Relaxed structures: AgAlO2

Biaxial strain was applied to AgAlO2 in the (010) plane. Positive strain is tensile. The atoms and the rest of the lattice relaxed, so that the only stress is the imposed one.

AgAlO2 (Pna21), relaxed in WC (SIESTA):
{"group": "Pna2_1", "cell": {"a": 5.325, "b": 6.966, "c": 5.453}, "sites": [["Ag", "4a", 0.0602, 0.6449, 0.4943], ["Al", "4a", 0.0734, 0.1245, 0.5015], ["O", "4a", 0.0313, 0.0668, 0.1882], ["O", "4a", 0.1036, 0.6647, 0.064]]}

AgAlO2 (Pna21), -2.4% biaxial strain in the (010) plane, relaxed in PBEsol (VASP):
{"group": "Pna2_1", "cell": {"a": 5.223, "b": 7.088, "c": 5.316}, "sites": [["Ag", "4a", 0.0485, 0.6445, 0.4994], ["Al", "4a", 0.0733, 0.1245, 0.5017], ["O", "4a", 0.033, 0.0675, 0.1825], ["O", "4a", 0.0998, 0.6664, 0.0643]]}

AgAlO2 (Pna21), -2.4% biaxial strain in the (010) plane, relaxed in WC (SIESTA):
{"group": "Pna2_1", "cell": {"a": 5.197, "b": 7.175, "c": 5.321}, "sites": [["Ag", "4a", 0.0493, 0.6441, 0.5002], ["Al", "4a", 0.0737, 0.1247, 0.5019], ["O", "4a", 0.0283, 0.0669, 0.1831], ["O", "4a", 0.0958, 0.6655, 0.0626]]}

AgAlO2 (Pna21), -1.2% biaxial strain in the (010) plane, relaxed in PBEsol (VASP):
{"group": "Pna2_1", "cell": {"a": 5.287, "b": 6.989, "c": 5.382}, "sites": [["Ag", "4a", 0.0534, 0.6446, 0.4966], ["Al", "4a", 0.0727, 0.1243, 0.5015], ["O", "4a", 0.0337, 0.0678, 0.1849], ["O", "4a", 0.104, 0.6661, 0.0648]]}

AgAlO2 (Pna21), -1.2% biaxial strain in the (010) plane, relaxed in WC (SIESTA):
{"group": "Pna2_1", "cell": {"a": 5.261, "b": 7.068, "c": 5.387}, "sites": [["Ag", "4a", 0.0547, 0.6444, 0.4973], ["Al", "4a", 0.0738, 0.1246, 0.5016], ["O", "4a", 0.03, 0.0668, 0.1856], ["O", "4a", 0.0996, 0.665, 0.0633]]}

AgAlO2 (Pna21), +1.2% biaxial strain in the (010) plane, relaxed in PBEsol (VASP):
{"group": "Pna2_1", "cell": {"a": 5.415, "b": 6.801, "c": 5.512}, "sites": [["Ag", "4a", 0.0623, 0.6439, 0.4904], ["Al", "4a", 0.0701, 0.124, 0.5017], ["O", "4a", 0.0345, 0.0692, 0.1896], ["O", "4a", 0.1133, 0.666, 0.0662]]}

AgAlO2 (Pna21), +1.2% biaxial strain in the (010) plane, relaxed in WC (SIESTA):
{"group": "Pna2_1", "cell": {"a": 5.389, "b": 6.869, "c": 5.518}, "sites": [["Ag", "4a", 0.0656, 0.6448, 0.4911], ["Al", "4a", 0.0725, 0.1244, 0.5015], ["O", "4a", 0.032, 0.0672, 0.1905], ["O", "4a", 0.108, 0.6645, 0.0648]]}

AgAlO2 (Pna21), +2.4% biaxial strain in the (010) plane, relaxed in PBEsol (VASP):
{"group": "Pna2_1", "cell": {"a": 5.479, "b": 6.71, "c": 5.578}, "sites": [["Ag", "4a", 0.0669, 0.6437, 0.487], ["Al", "4a", 0.0687, 0.1238, 0.5021], ["O", "4a", 0.0344, 0.0702, 0.1921], ["O", "4a", 0.1178, 0.6659, 0.0668]]}

AgAlO2 (Pna21), +2.4% biaxial strain in the (010) plane, relaxed in WC (SIESTA):
{"group": "Pna2_1", "cell": {"a": 5.453, "b": 6.771, "c": 5.583}, "sites": [["Ag", "4a", 0.0714, 0.6446, 0.4877], ["Al", "4a", 0.0713, 0.1242, 0.5018], ["O", "4a", 0.0328, 0.0678, 0.1929], ["O", "4a", 0.1124, 0.6643, 0.0656]]}

AgAlO2 (Pna21), +2.4% biaxial strain in the (010) plane, other dimensions held, relaxed in PBEsol (VASP):
{"group": "Pna2_1", "cell": {"a": 5.479, "b": 6.894, "c": 5.578}, "sites": [["Ag", "4a", 0.0613, 0.6421, 0.4919], ["Al", "4a", 0.0669, 0.124, 0.501], ["O", "4a", 0.0325, 0.0688, 0.1899], ["O", "4a", 0.1187, 0.669, 0.0651]]}

AgAlO2 (Pna21), +2.4% biaxial strain in the (010) plane, other dimensions held, relaxed in WC (SIESTA):
{"group": "Pna2_1", "cell": {"a": 5.453, "b": 6.967, "c": 5.583}, "sites": [["Ag", "4a", 0.0648, 0.642, 0.4924], ["Al", "4a", 0.0684, 0.1241, 0.5008], ["O", "4a", 0.0307, 0.0673, 0.1903], ["O", "4a", 0.1144, 0.6679, 0.0643]]}
